Tm3CoGe3 (Cmcm)

The starting structure is that of Er3FeGe3 (Cmcm), with Er replaced by Tm, and Fe replaced by Co.

Method
VASP relaxed the atoms and the lattice in PBE, with PBE PAW potentials (Co, Ge_d, Tm_3), a 520 eV cutoff, Gaussian smearing of 0.1 eV and 7×7×2 k-points along the computed cell's own vectors. The spins are collinear and spin–orbit coupling is left out, so no moment has an orbital part. An atom's moment is the part within a sphere round it, so the atoms' moments needn't add up to the cell's. In a test, a search of spin orders like the one below ended with antiparallel spins for three in four known antiferromagnets, and with parallel ones for seven in eight ferromagnets.

Computing times, on virtual CPUs of a shared server
Method | k-points | Work | Runs | Total CPU time
PBE (VASP) | 7×7×2 | 1 cell of 14 atoms, relaxed | 7 | 31 h
A total includes any relaxation, mostly from another method's geometry, and further runs for band edges, spin states, other properties or references, whose cells and meshes can differ.

The 4f electrons of Tm are frozen in the core, as in Tm³⁺, so no computed moment includes theirs. By Hund's rules the free ion has 7 μB, from spin and orbit together, and a crystal's field can lower that. The PBE formation energy is against the pure elements, each relaxed by the same method, and has no fitted corrections. In a test on known compounds, such values lay typically 0.05 eV per atom from measured enthalpies, and over 0.18 in one case of ten. It doesn't show whether the crystal is stable against other compounds.

Structure
The crystal is orthorhombic (Cmcm). Its 14-atom cell in extended XYZ format, in Å:
14
Lattice="2.0044 -5.1885 0 2.0044 5.1885 0 0 0 13.407" pbc="T T T"
Co 2.004 0 0
Co 2.004 0 6.704
Ge 2.004 4.451 12.182
Ge 2.004 -4.451 1.225
Ge 2.004 4.451 7.928
Ge 2.004 -4.451 5.479
Ge 2.004 2.832 10.055
Ge 2.004 -2.832 3.352
Tm 2.004 -3.002 12.068
Tm 2.004 3.002 1.339
Tm 2.004 -3.002 8.043
Tm 2.004 3.002 5.364
Tm 2.004 -0.045 10.055
Tm 2.004 0.045 3.352

Spin moments in μB, without the 4f electrons of Tm, in the same order of atoms:
PBE: 0.37 0.37 0.00 0.00 0.00 0.00 0.01 0.01 −0.01 −0.01 −0.01 −0.01 0.01 0.01

Results
Property | Method and value
Net spin moment of the 14-atom cell, without the 4f electrons of Tm | PBE gives 0.72 μB
Formation energy | PBE gives −0.699 eV/atom
Volume | PBE gives 19.92 Å³ per atom

In PBE the state given has parallel spins, and no gap or one of under 0.1 eV. Its spins started with sizes of 2.5 μB on Co. The crystal was first relaxed from a start with parallel spins, and two other patterns of signs were then tried at that geometry. The first state is the one given. The nearest other had antiparallel spins that cancel, and lay 1 meV per atom of Co above it. So small a difference leaves the true order open. The relaxation kept the symmetry of the atoms and their starting spins. Any distortions of under 0.02 Å were then averaged out.